Relaxed structures: Ta2CN

The amount of O in strained Ta2CN was varied, by putting it in place of one N atom in cells of 36 and 16 atoms. In each cell the atoms and the lattice normal to the strained plane relaxed.

Ta2CN (P3m1), under -3% of biaxial strain in the (0001) plane, relaxed in PBE (our DFT code):
{"group": "P3m1", "cell": {"a": 3.166, "c": 6.07}, "sites": [["C", "1b", "1/3", "2/3", 0.8637], ["N", "1c", "2/3", "1/3", 0.3573], ["Ta", "1b", "1/3", "2/3", 0.5264], ["Ta", "1c", "2/3", "1/3", 0.0226]]}

Ta2CN (P3m1), under -3% of biaxial strain in the (0001) plane, relaxed in r2SCAN (VASP):
{"group": "P3m1", "cell": {"a": 3.166, "c": 6.037}, "sites": [["C", "1b", "1/3", "2/3", 0.8645], ["N", "1c", "2/3", "1/3", 0.3577], ["Ta", "1b", "1/3", "2/3", 0.5261], ["Ta", "1c", "2/3", "1/3", 0.0216]]}

O substituting for N in Ta2CN (P3m1), under -3% of biaxial strain in the (0001) plane, 11.1% O, relaxed in PBE (our DFT code):
{"group": "R3m", "cell": {"a": 9.499, "c": 18.255}, "sites": [["C", "9b", 0.22, 0.4399, 0.9342], ["C", "9b", 0.2209, 0.4418, 0.5979], ["C", "9b", 0.2215, 0.1108, 0.6031], ["N", "3a", 0, 0, 0.4378], ["N", "3a", 0, 0, 0.7699], ["N", "18c", 0.0051, 0.3374, 0.7697], ["O", "3a", 0, 0, 0.11], ["Ta", "3a", 0, 0, 0.2214], ["Ta", "3a", 0, 0, 0.5488], ["Ta", "3a", 0, 0, 0.882], ["Ta", "9b", 0.2181, 0.109, 0.0421], ["Ta", "9b", 0.2215, 0.443, 0.3818], ["Ta", "9b", 0.2222, 0.1111, 0.3805], ["Ta", "18c", 0.0029, 0.3344, 0.2139]]}

O substituting for N in Ta2CN (P3m1), under -3% of biaxial strain in the (0001) plane, 25% O, relaxed in PBE (our DFT code):
{"group": "P3m1", "cell": {"a": 6.333, "c": 6.124}, "sites": [["C", "1b", "1/3", "2/3", 0.1435], ["C", "3d", 0.3301, 0.1651, 0.1303], ["N", "3d", 0.1674, 0.3347, 0.648], ["O", "1c", "2/3", "1/3", 0.6597], ["Ta", "1b", "1/3", "2/3", 0.4764], ["Ta", "1c", "2/3", "1/3", 0.9877], ["Ta", "3d", 0.1688, 0.3375, 0.9771], ["Ta", "3d", 0.3227, 0.1613, 0.4623]]}

O substituting for N in Ta2CN (P3m1), under -3% of biaxial strain in the (0001) plane, 25% O, relaxed in r2SCAN (VASP):
{"group": "P3m1", "cell": {"a": 6.333, "c": 6.088}, "sites": [["C", "1b", "1/3", "2/3", 0.1414], ["C", "3d", 0.3292, 0.1646, 0.1296], ["N", "3d", 0.1682, 0.3364, 0.6469], ["O", "1c", "2/3", "1/3", 0.6622], ["Ta", "1b", "1/3", "2/3", 0.4755], ["Ta", "1c", "2/3", "1/3", 0.9907], ["Ta", "3d", 0.1685, 0.337, 0.9775], ["Ta", "3d", 0.3228, 0.1614, 0.4627]]}
